Relaxed structures: In3GaN3As

The amount of Cd in In3GaN3As was varied, by putting it in place of one In atom (next to 3 N) in cells of 32 and 16 atoms. In each cell the atoms and the lattice relaxed.

In3GaN3As (Pm), relaxed in r2SCAN (VASP):
{"group": "Pm", "cell": {"a": 6.101, "b": 3.573, "c": 6.303, "beta": 90.29}, "sites": [["As", "1a", 0.8368, 0, 0.6604], ["Ga", "1a", 0.4452, 0, 0.6612], ["In", "1a", 0.027, 0, 0.3084], ["In", "1b", 0.0326, 0.5, 0.8652], ["In", "1b", 0.5238, 0.5, 0.1698], ["N", "1a", 0.3856, 0, 0.3419], ["N", "1b", 0.3829, 0.5, 0.823], ["N", "1b", 0.886, 0.5, 0.1701]]}

In3GaN3As (Pm), relaxed in PBEsol (VASP):
{"group": "Pm", "cell": {"a": 6.1, "b": 3.536, "c": 6.301, "beta": 90.43}, "sites": [["As", "1a", 0.8352, 0, 0.6572], ["Ga", "1a", 0.4421, 0, 0.6623], ["In", "1a", 0.0294, 0, 0.3075], ["In", "1b", 0.0338, 0.5, 0.8664], ["In", "1b", 0.5243, 0.5, 0.1703], ["N", "1a", 0.3863, 0, 0.343], ["N", "1b", 0.3835, 0.5, 0.8241], ["N", "1b", 0.8853, 0.5, 0.1692]]}

In3GaN3As (Pm), relaxed in WC (SIESTA):
{"group": "Pm", "cell": {"a": 6.144, "b": 3.568, "c": 6.355, "beta": 90.37}, "sites": [["As", "1a", 0.8359, 0, 0.6572], ["Ga", "1a", 0.4427, 0, 0.6625], ["In", "1a", 0.0293, 0, 0.3071], ["In", "1b", 0.0333, 0.5, 0.8663], ["In", "1b", 0.5235, 0.5, 0.1702], ["N", "1a", 0.3863, 0, 0.3425], ["N", "1b", 0.3834, 0.5, 0.8248], ["N", "1b", 0.8855, 0.5, 0.1693]]}

Cd substituting for In (next to 3 N) in In3GaN3As (Pm), 8.33% Cd, relaxed in r2SCAN (VASP) (doubtful: the cells may differ in a second way, such as a distortion that only some of them made, so their differences needn't come from the stated change):
32
Lattice="-6.163 0.0004 6.3904 6.1912 0.0022 6.4163 -6.1761 6.9001 -0.0115" pbc="T T T"
N -3.714 5.18 1.152
As -1.01 3.243 2.171
Ga -3.397 3.44 2.19
As -7.238 6.502 2.329
N -3.789 0.002 4.146
N 2.494 0.004 4.197
N -3.809 3.445 4.18
In 0.186 3.423 4.352
Cd 0.273 0.029 4.528
In -5.977 3.456 4.466
In -9.051 5.173 5.239
In -2.932 1.722 5.305
In 3.268 1.731 5.298
In -2.944 5.175 5.306
N -0.705 5.182 5.253
N -0.766 1.819 5.383
N -6.914 5.119 5.393
In 0.437 5.212 7.011
In -5.972 1.49 7.248
In 0.223 1.934 7.226
In -6.068 5.17 7.303
N -3.83 1.702 7.535
N 2.363 1.749 7.521
N -3.898 5.166 7.483
Ga -3.49 3.453 8.522
Ga -3.457 6.891 8.503
Ga -3.363 0.013 8.618
As -0.974 0.2 8.555
As -1.056 3.855 8.668
N -3.785 3.448 10.551
In 0.215 0.016 10.738
N -0.675 1.698 11.751

Cd substituting for In (next to 3 N) in In3GaN3As (Pm), 8.33% Cd, relaxed in PBEsol (VASP) (doubtful: the cells may differ in a second way, such as a distortion that only some of them made, so their differences needn't come from the stated change):
32
Lattice="-6.1376 -0.002 6.3554 6.185 0.0017 6.3998 -6.1593 6.8613 -0.0224" pbc="T T T"
N -3.697 5.15 1.135
As -1.007 3.219 2.16
Ga -3.396 3.42 2.173
As -7.221 6.463 2.338
N -3.767 0 4.12
N 2.49 0.002 4.185
N -3.788 3.424 4.157
In 0.2 3.404 4.332
In -5.946 3.433 4.444
Cd 0.292 0.031 4.519
In -9.018 5.141 5.205
N -0.699 5.151 5.229
In -2.914 1.708 5.28
In 3.271 1.722 5.281
In -2.926 5.144 5.282
N -0.755 1.802 5.355
N -6.884 5.097 5.356
In 0.445 5.182 6.985
In -5.944 1.461 7.205
In 0.242 1.937 7.189
In -6.041 5.147 7.264
N -3.873 5.135 7.439
N -3.807 1.685 7.49
N 2.376 1.74 7.486
As -0.967 0.216 8.525
Ga -3.484 3.426 8.474
Ga -3.443 6.851 8.454
Ga -3.358 0.008 8.576
As -1.05 3.832 8.647
N -3.754 3.425 10.499
In 0.24 0.01 10.694
N -0.659 1.683 11.702

Cd substituting for In (next to 3 N) in In3GaN3As (Pm), 8.33% Cd, relaxed in WC (SIESTA) (doubtful: the cells may differ in a second way, such as a distortion that only some of them made, so their differences needn't come from the stated change):
32
Lattice="-6.1839 -0.0022 6.413 6.2265 0.0012 6.4528 -6.2033 6.9117 -0.0205" pbc="T T T"
N -3.725 5.188 1.135
As -1.013 3.245 2.183
Ga -3.421 3.444 2.189
As -7.275 6.526 2.371
N -3.796 -0.001 4.158
N 2.501 0.001 4.22
N -3.814 3.447 4.196
In 0.202 3.428 4.373
In -5.987 3.46 4.492
Cd 0.301 0.029 4.564
In -2.933 1.717 5.324
In 3.285 1.733 5.324
In -9.086 5.181 5.257
In -2.953 5.183 5.327
N -0.703 5.188 5.278
N -0.752 1.805 5.397
N -6.929 5.145 5.399
In 0.435 5.223 7.057
In -5.993 1.468 7.272
In 0.232 1.955 7.254
In -6.089 5.181 7.327
N -3.837 1.695 7.546
N 2.385 1.754 7.541
N -3.904 5.171 7.497
Ga -3.51 3.45 8.545
Ga -3.473 6.901 8.523
Ga -3.384 0.009 8.648
As -0.975 0.211 8.601
As -1.06 3.85 8.731
N -3.784 3.452 10.593
In 0.237 0.01 10.789
N -0.669 1.695 11.805

Cd substituting for In (next to 3 N) in In3GaN3As (Pm), 16.7% Cd, relaxed in r2SCAN (VASP):
16
Lattice="-6.1848 3.4544 -0.0077 6.1848 3.4544 0.0077 -0.0088 -3.4544 -6.3714" pbc="T T T"
In 0.195 -1.782 -5.56
In 0.195 1.782 -5.56
N -3.856 1.716 -5.263
N 2.329 1.739 -5.256
Ga -3.445 0 -4.21
As -1.029 0 -4.212
Ga 2.731 0 -4.235
As -1.052 3.454 -4.051
N -3.842 3.454 -2.217
N 2.489 3.454 -2.223
In 0.156 0 -1.989
Cd 0.291 3.454 -1.894
In -2.918 1.728 -1.12
In 3.267 1.726 -1.112
N -0.759 1.676 -1.038
N -0.759 5.232 -1.038

Cd substituting for In (next to 3 N) in In3GaN3As (Pm), 16.7% Cd, relaxed in PBEsol (VASP):
16
Lattice="-6.1756 3.4327 -0.02 6.1756 3.4327 0.02 -0.0215 -3.4327 -6.3411" pbc="T T T"
In 0.187 -1.775 -5.535
In 0.187 1.775 -5.535
N -3.857 1.705 -5.255
N 2.319 1.728 -5.235
Ga -3.466 0 -4.201
As -1.046 0 -4.186
Ga 2.707 0 -4.216
As -1.064 3.433 -4.008
N -3.837 3.433 -2.218
N 2.478 3.433 -2.208
In 0.162 0 -1.981
Cd 0.3 3.433 -1.873
In -2.913 1.719 -1.12
In 3.262 1.714 -1.1
N -0.76 1.672 -1.039
N -0.76 5.194 -1.039

Cd substituting for In (next to 3 N) in In3GaN3As (Pm), 16.7% Cd, relaxed in WC (SIESTA):
16
Lattice="-6.217 3.4552 -0.0186 6.217 3.4552 0.0186 -0.02 -3.4552 -6.3959" pbc="T T T"
In 0.184 -1.797 -5.581
In 0.184 1.797 -5.581
N -3.883 1.714 -5.309
N 2.334 1.741 -5.29
Ga 2.724 0 -4.258
Ga -3.481 0 -4.239
As -1.046 0 -4.221
As -1.073 3.455 -4.026
N -3.865 3.455 -2.237
N 2.493 3.455 -2.225
In 0.162 0 -1.994
Cd 0.314 3.455 -1.88
In -2.936 1.731 -1.13
N -0.76 1.692 -1.051
In 3.281 1.724 -1.111
N -0.76 5.218 -1.051
